Monoclinic Gd2Ga2Ge5 from first principles

The starting structure is that of Nd2AlGe6 (C2/m), with Nd replaced by Gd, the Ge on one of its sites replaced by Ga, and Al replaced by Ga.

Method
VASP relaxed the atoms and the lattice in PBE+U, with PBE PAW potentials (Ga_d, Ge_d, Gd), a 520 eV cutoff, Gaussian smearing of 0.1 eV, U = 6 eV on Gd f and 5×5×3 k-points along the computed cell's own vectors. The spins are collinear and spin–orbit coupling is left out, so no moment has an orbital part. An atom's moment is the part within a sphere round it, so the atoms' moments needn't add up to the cell's. In a test, a search of spin orders like the one below ended with antiparallel spins for three in four known antiferromagnets, and with parallel ones for seven in eight ferromagnets.

Computing times, on virtual CPUs of a shared Intel Xeon server
Method | k-points | Work | Runs | Total CPU time
PBE+U (VASP) | 5×5×3 | 1 cell of 18 atoms, relaxed | 6 | 19 h
A total includes any relaxation, mostly from another method's geometry, and further runs for band edges, spin states, other properties or references, whose cells and meshes can differ.

The PBE+U formation energy is against the pure elements, each relaxed by the same method, and has no fitted corrections. In a test on known compounds, such values lay typically 0.05 eV per atom from measured enthalpies, and over 0.18 in one case of ten. It doesn't show whether the crystal is stable against other compounds.

Structure
The crystal is monoclinic (C2/m). Its 18-atom cell in POSCAR format:
Gd2Ga2Ge5
1.0
4.1754 -4.3071 -0.0072
4.1754 4.3071 -0.0072
-2.148 0 10.5286
Ga Ge Gd
4 10 4
Direct
0.2 0.2 0.7927
0.8 0.8 0.2073
0.5046 0.5046 0.8848
0.4954 0.4954 0.1152
0.8514 0.8514 0.4452
0.1486 0.1486 0.5548
0.6335 0.6335 0.5926
0.3665 0.3665 0.4074
0.9289 0.4997 0.8833
0.4997 0.9289 0.8833
0.0711 0.5003 0.1167
0.5003 0.0711 0.1167
0.9289 0.9289 0.8843
0.0711 0.0711 0.1157
0.1583 0.6632 0.6603
0.6632 0.1583 0.6603
0.8417 0.3368 0.3397
0.3368 0.8417 0.3397

Spin moments in μB, in the same order of atoms:
PBE+U: 0.00 0.00 0.00 0.00 0.00 0.00 0.00 0.00 0.00 0.00 0.00 0.00 0.00 0.00 6.93 −6.93 −6.93 6.93

Results
Net spin moment of the 18-atom cell: PBE+U gives 0.00 μB
Formation energy: PBE+U gives −0.403 eV/atom
Volume: PBE+U gives 21.03 Å³ per atom

In PBE+U the state given has antiparallel spins that cancel, and no gap or one of under 0.1 eV. Its spins started with sizes of 7 μB on Gd. The crystal was first relaxed from a start with parallel spins, and two other patterns of signs were then tried at that geometry. The lower lay 7 meV per atom of Gd below the first state, so it was relaxed in its turn and is the one given. The first had parallel spins, with a net moment of 28.47 μB for this cell. So small a difference leaves the true order open. The relaxation kept the symmetry of the atoms and their starting spins. Any distortions of under 0.02 Å were then averaged out.